Relaxed structures: Ta2SnO6

In Ta2SnO6, one Sn atom in 4 was replaced by Fe, Ge or Pb. All runs used one cell of 36 atoms, in which the atoms and the lattice relaxed.

Ta2SnO6 (C2/c), relaxed in r2SCAN+rVV10:
{"group": "C2/c", "cell": {"a": 17.177, "b": 4.857, "c": 5.525, "beta": 91.02}, "sites": [["O", "8f", 0.0725, 0.4208, 0.5936], ["O", "8f", 0.1436, 0.0444, 0.9339], ["O", "8f", 0.2188, 0.4352, 0.3505], ["Sn", "4e", 0, 0.2672, 0.25], ["Ta", "8f", 0.1695, 0.2573, 0.6652]]}

Ta2SnO6 (C2/c), relaxed in HISS:
{"group": "C2/c", "cell": {"a": 17.187, "b": 4.847, "c": 5.536, "beta": 91.29}, "sites": [["O", "8f", 0.0733, 0.0794, 0.0961], ["O", "8f", 0.1444, 0.4602, 0.4269], ["O", "8f", 0.2189, 0.061, 0.8535], ["Sn", "4e", 0, 0.2271, 0.75], ["Ta", "8f", 0.1698, 0.2447, 0.1619]]}

Fe substituting for Sn in Ta2SnO6 (C2/c), 1 in 4, spin-polarized, relaxed in HSE06:
36
Lattice="-0.2498 4.8436 5.5761 -0.2486 -4.8437 5.5762 8.6853 -2.4229 -0.1699" pbc="T T T"
O 7.245 -2.761 0.798
O 6.08 -0.129 1.717
O 1.123 0.425 1.691
O 4.741 -2.69 2.074
Sn 8.512 -3.49 2.591
Ta 5.552 -1.211 3.135
O 3.62 -0.265 3.195
O 7.203 -2.027 3.51
O 2.306 -2.561 3.57
O 2.347 2.247 3.551
O 5.966 -4.655 4.509
O 5.944 0.179 4.501
O 1.052 -0.329 4.579
O 4.624 -2.12 4.848
O 4.655 2.704 4.841
Ta 2.708 -1.167 4.914
Fe 8.432 -6.803 5.34
Sn 8.424 -1.28 5.35
Ta 5.443 -3.58 5.929
O 3.533 -4.55 6.01
O 3.513 0.291 6.014
Ta 5.401 1.213 5.957
O 7.101 -2.752 6.28
O 2.201 -2.225 6.351
O 2.216 2.592 6.353
O 5.843 -0.18 7.3
O 0.945 0.384 7.344
Ta 2.564 -3.656 7.67
O 4.524 -2.68 7.652
Ta 2.598 1.191 7.738
Sn -0.353 -1.083 8.266
Ta 5.363 -1.251 8.749
O 3.443 -0.264 8.791
O 7.054 -2.008 9.162
O 0.929 -0.346 10.053
Ta 2.527 -1.202 10.49

Fe substituting for Sn in Ta2SnO6 (C2/c), 1 in 4, spin-polarized, relaxed in PBEsol:
36
Lattice="-0.2563 4.8287 5.5606 -0.2542 -4.8292 5.5612 8.6756 -2.4164 -0.1793" pbc="T T T"
O 7.247 -2.722 0.804
O 1.114 0.397 1.645
O 4.728 -2.68 2.069
Sn 8.508 -3.517 2.597
Ta 5.545 -1.211 3.127
O 3.626 -0.258 3.175
O 2.279 -2.539 3.545
O 7.197 -2.032 3.514
O 2.312 2.245 3.529
O 5.953 -4.634 4.487
O 1.044 -0.3 4.54
O 5.956 0.175 4.495
O 4.604 -2.102 4.835
O 4.636 2.698 4.827
Ta 2.7 -1.151 4.886
Fe 8.42 -6.878 5.317
Sn 8.405 -1.234 5.324
Ta 5.427 -3.557 5.914
Ta 5.389 1.215 5.947
O 3.529 -4.531 5.982
O 3.513 0.298 5.99
O 7.087 -2.72 6.278
O 2.187 -2.207 6.33
O 2.187 2.578 6.322
O 5.839 -4.943 7.277
O 5.855 -0.174 7.285
O 0.928 0.369 7.302
Ta 2.546 -3.649 7.631
O 4.497 -2.671 7.635
Ta 2.581 1.177 7.707
Sn -0.373 -1.121 8.218
Ta 5.357 -1.258 8.733
O 3.434 -0.268 8.754
O 7.044 -2.031 9.168
O 0.907 -0.319 10.008
Ta 2.512 -1.194 10.448

Fe substituting for Sn in Ta2SnO6 (C2/c), 1 in 4, spin-polarized, relaxed in r2SCAN:
36
Lattice="-0.2435 4.8412 5.5666 -0.2419 -4.8413 5.5668 8.6853 -2.4221 -0.1595" pbc="T T T"
O 7.249 -2.742 0.816
O 1.119 0.406 1.68
O 4.744 -2.696 2.086
Sn 8.516 -3.501 2.614
Ta 5.559 -1.212 3.13
O 3.625 -0.272 3.186
O 7.213 -2.028 3.524
O 2.304 -2.567 3.585
O 2.343 2.232 3.566
O 5.977 -4.638 4.485
O 5.956 0.195 4.484
O 1.05 -0.319 4.565
O 4.661 2.715 4.846
O 4.63 -2.106 4.856
Ta 2.71 -1.161 4.917
Fe 8.44 -6.84 5.34
Sn 8.429 -1.263 5.351
Ta 5.453 -3.574 5.917
O 3.541 -4.536 5.995
O 3.519 0.303 6
Ta 5.41 1.217 5.951
O 7.116 -2.742 6.286
O 2.202 -2.207 6.365
O 2.217 2.606 6.363
O 5.847 -4.979 7.27
O 5.859 -0.193 7.276
O 0.946 0.382 7.323
Ta 2.567 -3.66 7.663
O 4.532 -2.687 7.654
Ta 2.602 1.186 7.736
Sn -0.345 -1.097 8.233
Ta 5.382 -1.259 8.736
O 3.454 -0.273 8.77
O 7.073 -2.027 9.163
O 0.939 -0.329 10.026
Ta 2.538 -1.197 10.48

Fe substituting for Sn in Ta2SnO6 (C2/c), 1 in 4, spin-polarized, relaxed in r2SCAN+rVV10:
36
Lattice="-0.2231 4.8281 5.5378 -0.221 -4.8278 5.5377 8.6415 -2.416 -0.1285" pbc="T T T"
O 7.218 -2.728 0.846
O 1.112 0.4 1.676
O 4.726 -2.701 2.098
Sn 8.483 -3.51 2.633
Ta 5.549 -1.213 3.124
O 3.617 -0.285 3.179
O 7.197 -2.025 3.536
O 2.291 -2.577 3.608
O 2.335 2.206 3.589
O 5.979 -4.609 4.449
O 5.953 0.213 4.449
O 1.052 -0.314 4.543
O 4.658 2.72 4.843
O 4.624 -2.088 4.852
Ta 2.706 -1.155 4.912
Fe 8.418 -6.792 5.342
Sn 8.406 -1.241 5.353
Ta 5.454 -3.562 5.895
Ta 5.409 1.215 5.931
O 3.544 -4.512 5.971
O 3.519 0.316 5.979
O 7.11 -2.731 6.282
O 2.198 -2.184 6.374
O 2.216 2.616 6.373
O 5.856 -4.981 7.221
O 5.866 -0.212 7.226
O 0.957 0.379 7.284
Ta 2.577 -3.654 7.642
O 4.535 -2.693 7.634
Ta 2.608 1.178 7.718
Sn -0.315 -1.114 8.187
Ta 5.392 -1.26 8.7
O 3.47 -0.285 8.732
O 7.079 -2.026 9.14
O 0.968 -0.323 9.968
Ta 2.556 -1.194 10.445

Fe substituting for Sn in Ta2SnO6 (C2/c), 1 in 4, spin-polarized, relaxed in HISS:
36
Lattice="-0.2283 4.8277 5.5457 -0.2276 -4.8274 5.5456 8.6354 -2.4145 -0.1381" pbc="T T T"
O 7.213 -2.759 0.817
O 6.052 -0.145 1.702
O 1.119 0.424 1.7
O 4.724 -2.691 2.079
Sn 8.469 -3.471 2.593
Ta 5.537 -1.207 3.133
O 3.607 -0.275 3.192
O 7.179 -2.022 3.51
O 2.303 -2.569 3.588
O 2.349 2.225 3.566
O 5.961 -4.632 4.484
O 5.924 0.191 4.471
O 1.058 -0.328 4.566
O 4.618 -2.108 4.837
O 4.651 2.702 4.832
Ta 2.704 -1.164 4.902
Fe 8.403 -6.72 5.341
Sn 8.395 -1.283 5.353
Ta 5.44 -3.57 5.913
Ta 5.397 1.207 5.94
O 3.53 -4.528 5.99
O 3.511 0.294 5.997
O 7.087 -2.744 6.264
O 2.2 -2.209 6.347
O 2.226 2.596 6.355
O 5.835 -0.195 7.254
O 0.961 0.381 7.315
Ta 2.575 -3.641 7.642
O 4.527 -2.68 7.623
Ta 2.605 1.19 7.711
Sn -0.316 -1.073 8.235
Ta 5.367 -1.242 8.717
O 3.455 -0.271 8.76
O 7.051 -2.002 9.124
O 0.954 -0.351 10.005
Ta 2.544 -1.2 10.447

Ge substituting for Sn in Ta2SnO6 (C2/c), 1 in 4, relaxed in HSE06 (doubtful: the cells may differ in a second way, such as a distortion that only some of them made, so their differences needn't come from the stated change):
36
Lattice="-0.1352 4.8665 5.5621 -0.1155 -4.8646 5.5609 8.5916 -2.4501 0.0196" pbc="T T T"
O 1.173 0.391 1.814
O 4.78 -2.723 2.137
Sn -0.044 -1.149 2.831
Ta 5.588 -1.247 3.214
O 3.659 -0.281 3.287
O 7.236 -2.047 3.575
O 2.381 -2.606 3.684
O 2.343 2.248 3.697
O 5.995 -4.664 4.509
O 5.992 0.188 4.526
O 1.13 -0.392 4.625
O 4.696 -2.137 4.926
O 4.691 2.729 4.928
Ta 2.8 -1.197 5.029
Sn -0.124 1.133 5.523
Ge -0.001 -3.989 5.691
Ta 5.53 -3.638 5.986
Ta 5.548 1.249 5.994
O 3.608 -4.573 6.073
O 3.608 0.292 6.069
O 7.228 2.031 6.31
O 7.185 -2.84 6.351
O 2.298 -2.244 6.477
O 2.314 2.616 6.475
O 5.936 -5.047 7.31
O 5.931 -0.175 7.304
O 1.068 0.403 7.418
O 4.611 -2.723 7.698
Ta 2.745 -3.66 7.81
Ta 2.733 1.185 7.801
Sn 8.363 -3.556 8.285
Ta 5.475 -1.248 8.782
O 3.511 -0.291 8.863
O 7.081 -2.074 9.075
O 0.97 -0.391 10.291
Ta 2.666 -1.185 10.587

Ge substituting for Sn in Ta2SnO6 (C2/c), 1 in 4, relaxed in PBEsol (doubtful: the cells may differ in a second way, such as a distortion that only some of them made, so their differences needn't come from the stated change):
36
Lattice="-0.1324 4.861 5.5403 -0.1178 -4.8588 5.5387 8.5653 -2.4429 0.0193" pbc="T T T"
O 1.163 0.39 1.791
O 4.762 -2.728 2.141
Sn -0.055 -1.167 2.781
Ta 5.57 -1.25 3.201
O 3.656 -0.288 3.268
O 7.225 -2.049 3.584
O 2.357 -2.609 3.682
O 2.32 2.246 3.693
O 5.992 -4.653 4.488
O 5.995 0.192 4.503
O 1.119 -0.378 4.59
O 4.679 -2.124 4.918
O 4.676 2.734 4.923
Ta 2.781 -1.186 5.004
Sn 8.433 -1.284 5.501
Ge -0.041 -3.963 5.61
O 3.599 -4.555 6.043
Ta 5.513 -3.618 5.965
O 3.609 0.303 6.04
Ta 5.527 1.252 5.972
O 7.214 2.037 6.312
O 7.17 -2.818 6.354
O 2.277 -2.231 6.465
O 2.293 2.62 6.461
O 5.935 -5.042 7.274
O 5.942 -0.178 7.276
O 1.059 0.39 7.373
O 4.603 -2.722 7.684
Ta 2.721 -3.664 7.772
Ta 2.72 1.175 7.769
Sn 8.339 -3.58 8.246
Ta 5.467 -1.254 8.753
O 3.516 -0.299 8.822
O 7.089 -2.069 9.103
O 0.955 -0.385 10.218
Ta 2.653 -1.175 10.541

Ge substituting for Sn in Ta2SnO6 (C2/c), 1 in 4, relaxed in r2SCAN (doubtful: the cells may differ in a second way, such as a distortion that only some of them made, so their differences needn't come from the stated change):
36
Lattice="-0.1233 4.8703 5.5524 -0.1056 -4.8676 5.5506 8.5856 -2.4501 0.0362" pbc="T T T"
O 1.168 0.392 1.812
O 4.784 -2.737 2.154
Sn -0.039 -1.155 2.823
Ta 5.594 -1.251 3.21
O 3.661 -0.294 3.279
O 7.247 -2.049 3.589
O 2.384 -2.625 3.711
O 2.345 2.235 3.723
O 6.003 -4.651 4.486
O 6 0.206 4.504
O 1.13 -0.391 4.615
O 4.706 -2.126 4.938
O 4.7 2.744 4.939
Ta 2.804 -1.193 5.036
Sn -0.115 1.14 5.51
Ge 0.004 -3.985 5.679
Ta 5.541 -3.635 5.976
Ta 5.559 1.256 5.984
O 3.613 -4.561 6.058
O 3.616 0.307 6.056
O 7.244 2.038 6.318
O 7.202 -2.842 6.357
O 2.305 -2.226 6.499
O 2.322 2.639 6.497
O 5.949 -5.067 7.282
O 5.946 -0.191 7.276
O 1.075 0.403 7.401
O 4.626 -2.736 7.704
Ta 2.754 -3.666 7.811
Ta 2.743 1.183 7.802
Sn 8.378 -3.565 8.284
Ta 5.492 -1.252 8.768
O 3.524 -0.303 8.844
O 7.103 -2.078 9.077
O 0.979 -0.386 10.267
Ta 2.68 -1.178 10.582

Ge substituting for Sn in Ta2SnO6 (C2/c), 1 in 4, relaxed in r2SCAN+rVV10 (doubtful: the cells may differ in a second way, such as a distortion that only some of them made, so their differences needn't come from the stated change):
36
Lattice="-0.1064 4.8563 5.522 -0.0919 -4.8536 5.5201 8.5429 -2.4403 0.0587" pbc="T T T"
O 1.159 0.392 1.803
O 4.767 -2.742 2.161
Sn -0.035 -1.169 2.8
Ta 5.579 -1.249 3.2
O 3.651 -0.307 3.266
O 7.229 -2.045 3.595
O 2.372 -2.636 3.73
O 2.335 2.212 3.742
O 5.996 -4.619 4.448
O 5.993 0.225 4.465
O 1.129 -0.386 4.588
O 4.697 -2.106 4.93
O 4.692 2.75 4.932
Ta 2.795 -1.186 5.024
Sn 8.44 -1.286 5.533
Ge 0.006 -3.955 5.635
O 3.609 -4.532 6.031
Ta 5.535 -3.62 5.95
O 3.614 0.322 6.026
Ta 5.55 1.256 5.958
O 7.192 -2.829 6.348
O 7.23 2.041 6.309
O 2.301 -2.199 6.504
O 2.319 2.653 6.501
O 5.948 -5.07 7.227
O 5.949 -0.207 7.223
O 1.083 0.397 7.358
O 4.629 -2.738 7.682
Ta 2.75 -3.659 7.783
Ta 2.744 1.178 7.775
Sn 8.36 -3.572 8.256
Ta 5.496 -1.251 8.726
O 3.532 -0.315 8.8
O 7.105 -2.073 9.062
O 0.994 -0.377 10.205
Ta 2.687 -1.17 10.539

Ge substituting for Sn in Ta2SnO6 (C2/c), 1 in 4, relaxed in HISS (doubtful: the cells may differ in a second way, such as a distortion that only some of them made, so their differences needn't come from the stated change):
36
Lattice="-0.1207 4.845 5.5333 -0.1013 -4.8439 5.5329 8.5485 -2.4393 0.0408" pbc="T T T"
O 1.168 0.384 1.812
O 4.762 -2.718 2.137
Sn -0.039 -1.143 2.823
Ta 5.573 -1.239 3.212
O 3.647 -0.289 3.281
O 7.209 -2.046 3.573
O 2.378 -2.608 3.692
O 2.341 2.227 3.703
O 5.978 -4.631 4.482
O 5.973 0.2 4.497
O 1.132 -0.387 4.605
O 4.686 -2.122 4.913
O 4.681 2.724 4.914
Ta 2.794 -1.195 5.011
Sn -0.108 1.125 5.501
Ge 0.01 -3.969 5.668
Ta 5.523 -3.625 5.969
O 3.604 0.298 6.048
Ta 5.539 1.244 5.975
O 3.603 -4.547 6.052
O 7.17 -2.826 6.334
O 7.208 2.03 6.291
O 2.301 -2.224 6.47
O 2.316 2.617 6.469
O 5.925 -5.039 7.268
O 5.92 -0.186 7.26
O 1.081 0.393 7.382
O 4.611 -2.718 7.669
Ta 2.744 -3.645 7.776
Ta 2.735 1.182 7.768
Sn 8.344 -3.541 8.266
Ta 5.473 -1.24 8.748
O 3.515 -0.297 8.828
O 7.069 -2.072 9.039
O 0.989 -0.382 10.246
Ta 2.673 -1.183 10.54

Pb substituting for Sn in Ta2SnO6 (C2/c), 1 in 4, relaxed in HSE06:
36
Lattice="-0.1423 4.8704 5.5712 -0.1417 -4.8702 5.571 8.6517 -2.4357 -0.0043" pbc="T T T"
O 1.212 0.394 1.894
O 4.783 -2.724 2.145
Sn 8.516 -3.525 2.615
Ta 5.616 -1.246 3.207
O 3.687 -0.298 3.3
O 7.273 -2.046 3.564
O 2.381 -2.627 3.699
O 2.408 2.248 3.684
O 6.018 0.177 4.537
O 6.046 -4.714 4.554
O 1.14 -0.414 4.686
O 4.725 -2.157 4.924
O 4.722 2.716 4.923
Ta 2.803 -1.187 5.015
Pb 8.493 -5.987 5.499
Sn 8.503 -1.357 5.511
Ta 5.542 -3.622 5.994
Ta 5.53 1.241 5.994
O 3.62 -4.592 6.086
O 3.618 0.28 6.09
O 7.206 -2.851 6.328
O 7.175 2.035 6.399
O 2.304 -2.277 6.458
O 2.316 2.611 6.474
O 5.955 -5.061 7.318
O 5.941 -0.188 7.323
O 1.07 0.391 7.446
O 4.651 -2.73 7.706
Ta 2.733 -3.692 7.801
Ta 2.73 1.195 7.811
Sn -0.175 -1.09 8.394
Ta 5.464 -1.252 8.776
O 3.562 -0.286 8.871
O 7.127 -2.042 9.117
O 1.022 -0.402 10.182
Ta 2.667 -1.194 10.59

Pb substituting for Sn in Ta2SnO6 (C2/c), 1 in 4, relaxed in PBEsol:
36
Lattice="-0.1387 4.8626 5.5526 -0.138 -4.8625 5.5526 8.6244 -2.4319 0.0007" pbc="T T T"
O 1.204 0.378 1.871
O 4.765 -2.726 2.148
Sn 8.508 -3.552 2.639
Ta 5.605 -1.252 3.202
O 3.685 -0.304 3.284
O 7.264 -2.052 3.583
O 2.356 -2.624 3.694
O 2.384 2.241 3.683
O 6.047 -4.699 4.532
O 6.021 0.179 4.518
O 1.123 -0.406 4.64
O 4.707 -2.146 4.919
O 4.704 2.72 4.918
Ta 2.793 -1.178 4.999
Pb 8.471 -5.965 5.487
Sn 8.478 -1.319 5.495
Ta 5.532 -3.611 5.979
Ta 5.524 1.249 5.979
O 3.621 -4.577 6.06
O 3.612 0.288 6.063
O 7.202 -2.838 6.342
O 2.283 -2.268 6.448
O 7.17 2.043 6.397
O 2.292 2.611 6.462
O 5.961 -5.054 7.29
O 5.942 -0.19 7.293
O 1.059 0.381 7.397
O 4.636 -2.732 7.691
Ta 2.728 -3.693 7.776
Ta 2.72 1.184 7.783
Sn -0.188 -1.118 8.34
Ta 5.453 -1.257 8.752
O 3.558 -0.291 8.836
O 7.116 -2.052 9.107
O 1.011 -0.389 10.135
Ta 2.656 -1.184 10.554

Pb substituting for Sn in Ta2SnO6 (C2/c), 1 in 4, relaxed in r2SCAN:
36
Lattice="-0.1317 4.8739 5.5615 -0.131 -4.8737 5.5613 8.6444 -2.4375 0.012" pbc="T T T"
O 1.208 0.389 1.89
O 4.786 -2.738 2.16
Sn 8.518 -3.537 2.632
Ta 5.622 -1.251 3.202
O 3.689 -0.311 3.292
O 7.283 -2.05 3.58
O 2.378 -2.645 3.724
O 2.409 2.233 3.709
O 6.056 -4.701 4.532
O 6.026 0.193 4.514
O 1.137 -0.413 4.671
O 4.732 -2.148 4.933
O 4.729 2.73 4.934
Ta 2.807 -1.183 5.022
Pb 8.497 -5.975 5.506
Sn 8.506 -1.349 5.518
Ta 5.552 -3.621 5.985
Ta 5.543 1.248 5.985
O 3.628 -4.584 6.074
O 3.622 0.292 6.077
O 7.222 -2.852 6.339
O 7.191 2.038 6.406
O 2.308 -2.263 6.477
O 2.321 2.63 6.494
O 5.973 -5.082 7.29
O 5.952 -0.204 7.295
O 1.075 0.389 7.428
O 4.664 -2.744 7.711
Ta 2.743 -3.699 7.803
Ta 2.737 1.192 7.812
Sn -0.165 -1.099 8.375
Ta 5.478 -1.258 8.761
O 3.572 -0.297 8.854
O 7.145 -2.048 9.117
O 1.031 -0.4 10.163
Ta 2.678 -1.19 10.586

Pb substituting for Sn in Ta2SnO6 (C2/c), 1 in 4, relaxed in r2SCAN+rVV10:
36
Lattice="-0.1127 4.8614 5.5296 -0.1122 -4.8613 5.5294 8.5981 -2.4312 0.0403" pbc="T T T"
O 1.201 0.383 1.878
O 4.769 -2.745 2.17
Sn 8.486 -3.548 2.648
Ta 5.61 -1.251 3.191
O 3.679 -0.325 3.279
O 7.265 -2.048 3.589
O 2.364 -2.658 3.746
O 2.397 2.207 3.732
O 6.049 -4.668 4.491
O 6.019 0.212 4.473
O 1.137 -0.41 4.642
O 4.724 -2.127 4.926
O 4.721 2.738 4.928
Ta 2.803 -1.175 5.012
Pb 8.47 -5.94 5.503
Sn 8.477 -1.326 5.512
O 3.628 -4.558 6.045
Ta 5.548 -3.608 5.959
O 3.621 0.307 6.048
Ta 5.541 1.249 5.959
O 7.214 -2.842 6.333
O 7.184 2.033 6.395
O 2.307 -2.237 6.482
O 2.318 2.643 6.501
O 5.978 -5.088 7.232
O 5.954 -0.224 7.238
O 1.084 0.385 7.384
O 4.666 -2.752 7.689
Ta 2.747 -3.692 7.778
Ta 2.741 1.186 7.787
Sn -0.141 -1.115 8.324
Ta 5.484 -1.256 8.721
O 3.579 -0.31 8.81
O 7.143 -2.047 9.094
O 1.047 -0.398 10.107
Ta 2.69 -1.184 10.545

Pb substituting for Sn in Ta2SnO6 (C2/c), 1 in 4, relaxed in HISS:
36
Lattice="-0.1289 4.8489 5.5425 -0.1283 -4.8487 5.5423 8.6109 -2.4249 0.0154" pbc="T T T"
O 1.21 0.383 1.886
O 4.767 -2.718 2.145
Sn 8.479 -3.508 2.616
Ta 5.602 -1.237 3.202
O 3.677 -0.303 3.292
O 7.249 -2.041 3.559
O 2.374 -2.626 3.705
O 2.404 2.226 3.689
O 6.031 -4.684 4.526
O 6 0.189 4.509
O 1.146 -0.402 4.671
O 4.715 -2.141 4.907
O 4.711 2.71 4.909
Ta 2.798 -1.182 4.996
Pb 8.466 -5.957 5.49
Sn 8.475 -1.352 5.503
Ta 5.533 -3.607 5.976
Ta 5.522 1.233 5.977
O 3.615 -4.566 6.063
O 3.614 0.286 6.07
O 7.186 -2.83 6.305
O 2.305 -2.257 6.448
O 7.159 2.029 6.386
O 2.319 2.611 6.465
O 5.947 -5.05 7.273
O 5.931 -0.199 7.281
O 1.08 0.384 7.414
O 4.647 -2.725 7.676
Ta 2.733 -3.674 7.767
Ta 2.729 1.192 7.778
Sn -0.153 -1.084 8.357
Ta 5.463 -1.245 8.745
O 3.564 -0.291 8.836
O 7.115 -2.042 9.087
O 1.037 -0.397 10.13
Ta 2.674 -1.191 10.542
